Crystal record: Ga4Al3InAs6P2 (Cm)

This crystal was built from Ga2Al2As3Sb (Cmm2; itself made from AlAs by substitution) by replacing 25% of the Al by In in an ordered pattern, then replacing Sb by P.

The geometry is from HSE06 (VASP, 450 eV cutoff) under symmetry constraints. Values from r2SCAN (VASP) and the machine-learned potential PET-OMAD-S follow a separate relaxation.

Computing times, on virtual CPUs of a shared Intel Xeon server
Method | k-points | One run
HSE06 (VASP) | 2×2×2 | 5.6 min on 8 CPUs
r2SCAN (VASP) | 4×4×4 | 3.2 min on 6 CPUs
HSE12 (VASP) | 2×2×2 | 14 min on 8 CPUs
PET-OMAD-S | n/a | under 1 s on 1 CPU
One run is the wall time to compute the 16-atom cell from scratch, at fixed geometry with those k-points, plus any analysis of its bands, orbitals and charges, which differs between methods. Semilocal runs correct the energies, forces and stresses of HSE06 (VASP) and HSE12 (VASP) for a coarse k-mesh, and a single run's time leaves them out.

The formation energy's elemental references include orthorhombic P. The HSE06 k-mesh is coarse, which can put its gap about 0.05 eV off.

The crystal is monoclinic (Cm). Its primitive cell in extended XYZ format, in Å:
16
Lattice="-6.9515 4.0066 0.0058 -2.3252 4.0066 -6.5448 -2.3252 -4.0066 -6.5448" pbc="T T T"
In -3.521 0 -4.889
Al -5.835 4.007 -1.616
Al -8.116 4.007 -8.221
Al -3.485 4.007 -4.957
Ga -4.626 2.035 -8.164
Ga -9.265 2.034 -11.434
Ga -2.301 1.972 -1.619
Ga -6.939 1.972 -4.89
As -2.279 2.087 -4.06
As -6.963 2.003 -7.361
As -3.474 0 -7.455
As -5.791 4.007 -4.082
As -4.638 2.003 -0.816
As -4.605 1.92 -10.605
P -1.158 0 -0.82
P -8.216 4.007 -10.597

Property | HSE06 | r2SCAN | PET-OMAD-S
Band gap (eV) | 1.79 | 1.35 | n/a
Formation energy (eV/atom) | −0.515 | −0.511 | −0.349
Volume per atom (Å³) | 22.79 | 22.82 | 22.78
Bulk modulus (GPa) | n/a | n/a | 67
Harmonic-mean electron mass (m_e) | n/a | 0.180 | n/a
Harmonic-mean hole mass (m_e) | n/a | 0.22 | n/a

In HSE06 the gap is direct; the valence edge is mainly As p; the conduction edge is mainly Ga s and As s.

At 0 K, PET-OMAD-S finds no imaginary vibration at the zone centre.